Relaxed structures: MoReS4

Hydrostatic pressure was applied to MoReS4. The atoms and the lattice relaxed at each pressure.

MoReS4 (P-6m2), at 2 GPa, relaxed in PBE+D3(BJ) (VASP):
{"group": "P-6m2", "cell": {"a": 3.117, "c": 11.724}, "sites": [["Mo", "1b", 0, 0, 0.5], ["Re", "1c", "1/3", "2/3", 0], ["S", "2g", 0, 0, 0.1347], ["S", "2h", "1/3", "2/3", 0.3657]]}

MoReS4 (P-6m2), at 4 GPa, relaxed in PBE+D3(BJ) (VASP):
{"group": "P-6m2", "cell": {"a": 3.097, "c": 11.572}, "sites": [["Mo", "1b", 0, 0, 0.5], ["Re", "1c", "1/3", "2/3", 0], ["S", "2g", 0, 0, 0.1371], ["S", "2h", "1/3", "2/3", 0.3636]]}

MoReS4 (P-6m2), at 8 GPa, relaxed in PBE+D3(BJ) (VASP):
{"group": "P-6m2", "cell": {"a": 3.061, "c": 11.359}, "sites": [["Mo", "1b", 0, 0, 0.5], ["Re", "1c", "1/3", "2/3", 0], ["S", "2g", 0, 0, 0.1409], ["S", "2h", "1/3", "2/3", 0.3606]]}
